Relaxed structures: In2S3

Films of In2S3 with (11-20) faces were cut to different thicknesses. Each has the bulk's composition, and bare surfaces. The in-plane lattice was held at the bulk's, and all atoms relaxed.

In2S3 (R-3c), relaxed in optPBE-vdW (VASP):
{"group": "R-3c", "cell": {"a": 6.698, "c": 17.906}, "sites": [["In", "12c", 0, 0, 0.1439], ["S", "18e", 0, 0.2979, 0.25]]}

In2S3 (R-3c), relaxed in PBEsol+D3(BJ) (SIESTA):
{"group": "R-3c", "cell": {"a": 6.584, "c": 17.462}, "sites": [["In", "12c", 0, 0, 0.1425], ["S", "18e", 0, 0.2951, 0.75]]}

The (11-20) surface of In2S3 (R-3c), 6.6 Å film, relaxed in HSE06 (our DFT code):
20
Lattice="9.6194 -0.0062 0 -0.5936 6.985 0 0 0 18.9532" pbc="T T F"
S 6.918 3.488 6.613
S 3.631 1.149 6.732
S 0.585 5.833 6.732
In 1.36 1.156 7.947
In 2.857 5.825 7.947
In 5.665 1.928 8.009
In 8.17 5.048 8.009
S 8.6 0.801 8.562
S 5.236 6.174 8.562
S 2.108 3.491 8.915
S 2.405 -0.002 10.038
S 5.533 2.682 10.391
S 8.303 4.294 10.391
In 8.467 1.555 10.944
In 5.369 5.42 10.944
In 3.153 2.333 11.006
In 1.063 4.649 11.006
S 0.882 2.34 12.221
S 3.334 4.642 12.221
S 7.215 -0.005 12.34

The (11-20) surface of In2S3 (R-3c), 6.6 Å film, relaxed in PBEsol (our DFT code):
20
Lattice="9.5946 0 0 -0.5876 6.9643 0 0 0 18.9532" pbc="T T F"
S 6.902 3.482 6.583
S 3.643 1.136 6.761
S 0.567 5.828 6.761
In 1.34 1.147 7.97
In 5.718 1.895 8.013
In 8.087 5.069 8.013
In 2.87 5.818 7.97
S 8.526 0.829 8.553
S 5.278 6.135 8.553
S 2.105 3.482 8.898
S 2.399 0 10.056
S 5.572 2.653 10.4
S 8.232 4.311 10.4
In 8.38 1.587 10.94
In 5.424 5.378 10.94
In 3.163 2.335 10.983
In 1.046 4.629 10.983
S 0.861 2.346 12.192
S 3.349 4.618 12.192
S 7.196 0 12.37

The (11-20) surface of In2S3 (R-3c), 6.6 Å film, relaxed in r2SCAN (our DFT code):
20
Lattice="9.6456 -0.0133 0 -0.6004 7.0072 0 0 0 18.9532" pbc="T T F"
S 6.934 3.494 6.583
S 3.665 1.133 6.739
S 0.558 5.868 6.739
In 1.359 1.161 7.947
In 2.863 5.839 7.947
In 5.736 1.896 7.998
In 8.132 5.091 7.998
S 8.603 0.829 8.566
S 5.265 6.159 8.566
S 2.111 3.5 8.905
S 2.411 -0.003 10.048
S 5.565 2.655 10.387
S 8.303 4.332 10.387
In 8.433 1.588 10.956
In 3.163 2.336 11.006
In 1.059 4.665 11.006
In 5.435 5.4 10.956
S 0.858 2.364 12.214
S 3.365 4.636 12.214
S 7.234 -0.01 12.37

The (11-20) surface of In2S3 (R-3c), 6.6 Å film, relaxed in optPBE-vdW (VASP):
20
Lattice="9.7699 0.0091 0 -0.5918 7.0876 0 0 0 18.9532" pbc="T T F"
S 7.032 3.551 6.542
S 3.689 1.179 6.672
S 0.605 5.913 6.672
In 1.371 1.179 7.918
In 2.923 5.913 7.918
In 5.754 1.979 7.98
In 8.31 5.122 7.98
S 8.717 0.839 8.542
S 5.347 6.262 8.542
S 2.147 3.546 8.917
S 2.442 0.002 10.036
S 5.642 2.718 10.412
S 8.421 4.383 10.412
In 8.605 1.578 10.973
In 3.218 2.37 11.035
In 1.075 4.722 11.035
In 5.458 5.523 10.973
S 0.9 2.369 12.281
S 3.393 4.723 12.281
S 7.327 0.007 12.411

The (11-20) surface of In2S3 (R-3c), 6.6 Å film, relaxed in PBEsol+D3(BJ) (SIESTA):
20
Lattice="9.575 0.046 0 -0.553 6.9299 0 0 0 18.9532" pbc="T T F"
S 6.905 3.499 6.534
S 3.638 1.162 6.709
S 0.596 5.791 6.709
In 1.333 1.161 7.936
In 2.902 5.791 7.936
In 5.706 1.932 7.999
In 8.103 5.067 7.999
S 8.491 0.875 8.54
S 5.318 6.124 8.54
S 2.117 3.476 8.917
S 2.394 0.011 10.036
S 5.594 2.659 10.413
S 8.215 4.34 10.413
In 8.38 1.602 10.954
In 3.178 2.326 11.017
In 1.056 4.626 11.017
In 5.429 5.397 10.954
S 0.873 2.326 12.245
S 3.362 4.627 12.245
S 7.181 0.034 12.419

The (11-20) surface of In2S3 (R-3c), 9.9 Å film, relaxed in HSE06 (our DFT code):
30
Lattice="9.6194 -0.0062 0 -0.5936 6.985 0 0 0 22.2401" pbc="T T F"
S 6.918 3.488 6.368
S 3.757 0.931 6.743
S 0.459 6.051 6.743
In 5.872 1.792 7.779
In 7.963 5.184 7.779
In 1.361 1.274 8
In 2.855 5.708 8
S 8.522 0.99 8.639
S 5.314 5.986 8.639
S 2.108 3.491 9.045
S 2.405 -0.002 10.013
S 5.547 2.449 10.196
S 8.289 4.527 10.196
In 8.087 2.007 10.901
In 5.749 4.969 10.901
In 3.277 2.01 11.339
In 0.939 4.972 11.339
S 0.737 2.452 12.044
S 3.479 4.53 12.044
S 7.215 -0.005 12.227
S 6.918 3.488 13.196
S 3.712 0.993 13.601
S 0.504 5.989 13.601
In 6.17 1.271 14.241
In 7.665 5.705 14.241
In 1.062 1.795 14.461
In 3.154 5.187 14.461
S 8.567 0.928 15.497
S 5.269 6.048 15.497
S 2.108 3.491 15.872

The (11-20) surface of In2S3 (R-3c), 9.9 Å film, relaxed in PBEsol (our DFT code):
30
Lattice="9.5946 0 0 -0.5876 6.9643 0 0 0 22.2401" pbc="T T F"
S 6.902 3.482 6.375
S 3.727 0.955 6.755
S 0.483 6.01 6.755
In 5.872 1.775 7.793
In 7.932 5.19 7.793
In 1.362 1.27 8.017
In 2.847 5.694 8.017
S 8.49 0.973 8.631
S 5.315 5.991 8.631
S 2.105 3.482 9.106
S 2.399 0 10.023
S 5.536 2.439 10.202
S 8.269 4.526 10.202
In 8.062 2.015 10.907
In 5.742 4.949 10.907
In 3.265 2.015 11.333
In 0.945 4.949 11.333
S 0.738 2.439 12.038
S 3.471 4.526 12.038
S 7.196 0 12.218
S 6.902 3.482 13.134
S 3.692 0.973 13.609
S 0.517 5.991 13.609
In 6.16 1.27 14.223
In 7.645 5.694 14.223
In 1.075 1.775 14.447
In 3.135 5.19 14.447
S 8.524 0.955 15.485
S 5.28 6.01 15.485
S 2.105 3.482 15.866

The (11-20) surface of In2S3 (R-3c), 9.9 Å film, relaxed in r2SCAN (our DFT code):
30
Lattice="9.6456 -0.0133 0 -0.6004 7.0072 0 0 0 22.2401" pbc="T T F"
S 6.934 3.494 6.362
S 3.773 0.942 6.733
S 0.449 6.059 6.733
In 5.914 1.774 7.778
In 7.954 5.213 7.778
In 1.366 1.273 7.985
In 2.856 5.728 7.985
S 8.544 0.989 8.641
S 5.324 5.998 8.641
S 2.111 3.5 9.042
S 2.411 -0.003 10.006
S 5.557 2.447 10.194
S 8.311 4.541 10.194
In 8.096 2.019 10.917
In 5.772 4.968 10.917
In 3.273 2.026 11.323
In 0.949 4.975 11.323
S 0.734 2.453 12.046
S 3.488 4.547 12.046
S 7.234 -0.01 12.234
S 6.934 3.494 13.198
S 3.722 0.996 13.599
S 0.501 6.004 13.599
In 6.189 1.266 14.255
In 7.679 5.721 14.255
In 1.091 1.78 14.462
In 3.131 5.22 14.462
S 8.596 0.935 15.507
S 5.272 6.052 15.507
S 2.111 3.5 15.878

The (11-20) surface of In2S3 (R-3c), 9.9 Å film, relaxed in optPBE-vdW (VASP):
30
Lattice="9.7699 0.0091 0 -0.5918 7.0876 0 0 0 22.2401" pbc="T T F"
S 7.032 3.551 6.273
S 3.815 0.961 6.647
S 0.478 6.131 6.647
In 5.963 1.835 7.719
In 8.101 5.266 7.719
In 1.375 1.302 7.935
In 2.918 5.79 7.935
S 8.651 1.013 8.599
S 5.412 6.089 8.599
S 2.147 3.546 9.025
S 2.442 0.002 9.978
S 5.642 2.491 10.181
S 8.421 4.61 10.181
In 8.223 2.041 10.904
In 5.84 5.06 10.904
In 3.338 2.036 11.336
In 0.955 5.056 11.336
S 0.758 2.486 12.059
S 3.536 4.606 12.059
S 7.327 0.007 12.263
S 7.032 3.551 13.215
S 3.766 1.008 13.641
S 0.527 6.084 13.641
In 6.26 1.307 14.305
In 7.803 5.794 14.305
In 1.078 1.831 14.521
In 3.216 5.261 14.521
S 8.7 0.966 15.593
S 5.363 6.135 15.593
S 2.147 3.546 15.967

The (11-20) surface of In2S3 (R-3c), 9.9 Å film, relaxed in PBEsol+D3(BJ) (SIESTA):
30
Lattice="9.575 0.046 0 -0.553 6.9299 0 0 0 22.2401" pbc="T T F"
S 6.905 3.499 6.321
S 3.705 0.994 6.698
S 0.53 5.959 6.698
In 5.851 1.811 7.769
In 7.959 5.188 7.769
In 1.364 1.29 7.98
In 2.87 5.663 7.98
S 8.473 0.998 8.61
S 5.336 6.001 8.61
S 2.117 3.476 9.136
S 2.394 0.011 10.002
S 5.543 2.451 10.195
S 8.266 4.548 10.195
In 8.073 2.023 10.906
In 5.736 4.976 10.906
In 3.286 2 11.334
In 0.949 4.953 11.334
S 0.756 2.428 12.045
S 3.478 4.525 12.045
S 7.181 0.034 12.238
S 6.905 3.499 13.104
S 3.686 0.975 13.63
S 0.549 5.978 13.63
In 6.151 1.313 14.261
In 7.658 5.686 14.261
In 1.063 1.788 14.471
In 3.171 5.165 14.471
S 8.492 1.017 15.542
S 5.317 5.982 15.542
S 2.117 3.476 15.919

The (11-20) surface of In2S3 (R-3c), 13.1 Å film, relaxed in HSE06 (our DFT code):
40
Lattice="9.6194 -0.0062 0 -0.5936 6.985 0 0 0 25.527" pbc="T T F"
S 6.918 3.488 6.355
S 3.733 0.982 6.753
S 0.483 6 6.753
In 5.873 1.811 7.787
In 7.963 5.164 7.787
In 1.322 1.223 8.008
In 2.894 5.758 8.008
S 8.508 0.96 8.662
S 5.327 6.016 8.662
S 2.108 3.491 9.044
S 2.405 -0.002 10.001
S 5.557 2.519 10.175
S 8.278 4.457 10.175
In 8.046 1.893 10.993
In 5.789 5.083 10.993
In 3.257 2.123 11.166
In 0.959 4.859 11.166
S 0.745 2.389 12.058
S 3.471 4.593 12.058
S 7.215 -0.005 12.428
S 6.918 3.488 13.099
S 3.767 1.1 13.468
S 0.449 5.882 13.468
In 1.256 1.367 14.361
In 2.96 5.615 14.361
In 6.086 1.591 14.534
In 7.749 5.385 14.534
S 8.575 0.964 15.352
S 5.26 6.012 15.352
S 2.108 3.491 15.526
S 2.405 -0.002 16.483
S 5.624 2.523 16.864
S 8.212 4.453 16.864
In 3.191 2.266 17.519
In 1.025 4.716 17.519
In 8.26 1.672 17.74
In 5.576 5.304 17.74
S 0.78 2.507 18.774
S 3.436 4.474 18.774
S 7.215 -0.005 19.172

The (11-20) surface of In2S3 (R-3c), 13.1 Å film, relaxed in PBEsol (our DFT code):
40
Lattice="9.5946 0 0 -0.5876 6.9643 0 0 0 25.527" pbc="T T F"
S 6.902 3.482 6.367
S 3.713 0.998 6.764
S 0.497 5.966 6.764
In 5.876 1.793 7.808
In 7.928 5.171 7.808
In 1.324 1.219 8.021
In 2.886 5.745 8.021
S 8.474 0.942 8.664
S 5.33 6.023 8.664
S 2.105 3.482 9.072
S 2.399 0 10.015
S 5.555 2.52 10.19
S 8.25 4.445 10.19
In 8.025 1.892 11.005
In 5.78 5.073 11.005
In 3.253 2.122 11.169
In 0.957 4.842 11.169
S 0.747 2.375 12.055
S 3.463 4.59 12.055
S 7.196 0 12.454
S 6.902 3.482 13.073
S 3.756 1.107 13.472
S 0.453 5.857 13.472
In 1.25 1.36 14.358
In 2.959 5.604 14.358
In 6.073 1.59 14.522
In 7.731 5.374 14.522
S 8.544 0.962 15.337
S 5.261 6.002 15.337
S 2.105 3.482 15.512
S 2.399 0 16.455
S 5.624 2.54 16.863
S 8.18 4.424 16.863
In 3.18 2.263 17.506
In 1.03 4.701 17.506
In 8.222 1.689 17.719
In 5.582 5.276 17.719
S 0.791 2.484 18.763
S 3.419 4.48 18.763
S 7.196 0 19.16

The (11-20) surface of In2S3 (R-3c), 13.1 Å film, relaxed in r2SCAN (our DFT code):
40
Lattice="9.6456 -0.0133 0 -0.6004 7.0072 0 0 0 25.527" pbc="T T F"
S 6.934 3.494 6.346
S 3.757 0.984 6.736
S 0.465 6.017 6.736
In 5.918 1.79 7.783
In 7.949 5.197 7.783
In 1.329 1.226 7.986
In 2.894 5.775 7.986
S 8.531 0.964 8.665
S 5.337 6.024 8.665
S 2.111 3.5 9.027
S 2.411 -0.003 9.991
S 5.565 2.511 10.171
S 8.303 4.477 10.171
In 8.057 1.917 11.004
In 5.811 5.07 11.004
In 3.254 2.128 11.159
In 0.968 4.873 11.159
S 0.744 2.397 12.061
S 3.479 4.603 12.061
S 7.234 -0.01 12.428
S 6.934 3.494 13.099
S 3.779 1.1 13.466
S 0.443 5.901 13.466
In 1.268 1.369 14.368
In 2.954 5.631 14.368
In 6.111 1.567 14.523
In 7.757 5.42 14.523
S 8.603 0.973 15.356
S 5.265 6.014 15.356
S 2.111 3.5 15.536
S 2.411 -0.003 16.5
S 5.637 2.52 16.861
S 8.231 4.467 16.861
In 3.194 2.271 17.541
In 1.029 4.73 17.541
In 8.25 1.694 17.744
In 5.618 5.293 17.744
S 0.766 2.513 18.791
S 3.457 4.487 18.791
S 7.234 -0.01 19.181

The (11-20) surface of In2S3 (R-3c), 13.1 Å film, relaxed in optPBE-vdW (VASP):
40
Lattice="9.7699 0.0091 0 -0.5918 7.0876 0 0 0 25.527" pbc="T T F"
S 7.032 3.551 6.234
S 3.792 1.012 6.626
S 0.501 6.08 6.626
In 5.96 1.857 7.701
In 8.103 5.245 7.701
In 1.335 1.249 7.911
In 2.959 5.843 7.911
S 8.636 0.983 8.593
S 5.427 6.118 8.593
S 2.147 3.546 8.985
S 2.442 0.002 9.936
S 5.653 2.562 10.134
S 8.41 4.539 10.134
In 8.188 1.923 10.967
In 5.875 5.179 10.967
In 3.317 2.148 11.135
In 0.976 4.945 11.135
S 0.765 2.427 12.047
S 3.528 4.665 12.047
S 7.327 0.007 12.432
S 7.032 3.551 13.095
S 3.824 1.121 13.48
S 0.469 5.971 13.48
In 1.272 1.401 14.392
In 3.021 5.691 14.392
In 6.171 1.635 14.56
In 7.892 5.466 14.56
S 8.706 0.995 15.392
S 5.357 6.106 15.392
S 2.147 3.546 15.591
S 2.442 0.002 16.542
S 5.723 2.574 16.934
S 8.34 4.527 16.934
In 3.254 2.299 17.616
In 1.039 4.793 17.616
In 8.399 1.701 17.825
In 5.664 5.4 17.825
S 0.797 2.536 18.901
S 3.496 4.556 18.901
S 7.327 0.007 19.293

The (11-20) surface of In2S3 (R-3c), 13.1 Å film, relaxed in PBEsol+D3(BJ) (SIESTA):
40
Lattice="9.575 0.046 0 -0.553 6.9299 0 0 0 25.527" pbc="T T F"
S 6.905 3.499 6.319
S 3.697 1.034 6.704
S 0.537 5.919 6.704
In 5.857 1.829 7.79
In 7.952 5.17 7.79
In 1.324 1.236 7.975
In 2.911 5.717 7.975
S 8.457 0.969 8.644
S 5.352 6.03 8.644
S 2.117 3.476 9.077
S 2.394 0.011 9.987
S 5.569 2.535 10.189
S 8.241 4.464 10.189
In 8.042 1.892 11.004
In 5.767 5.107 11.004
In 3.273 2.107 11.16
In 0.961 4.846 11.16
S 0.764 2.37 12.054
S 3.47 4.583 12.054
S 7.181 0.034 12.478
S 6.905 3.499 13.049
S 3.747 1.118 13.473
S 0.487 5.835 13.473
In 1.237 1.381 14.367
In 2.997 5.571 14.367
In 6.043 1.642 14.523
In 7.766 5.357 14.523
S 8.517 0.999 15.338
S 5.292 6 15.338
S 2.117 3.476 15.54
S 2.394 0.011 16.45
S 5.629 2.565 16.883
S 8.18 4.434 16.883
In 3.187 2.252 17.552
In 1.047 4.701 17.552
In 8.229 1.705 17.737
In 5.581 5.294 17.737
S 0.814 2.454 18.823
S 3.421 4.499 18.823
S 7.181 0.034 19.208
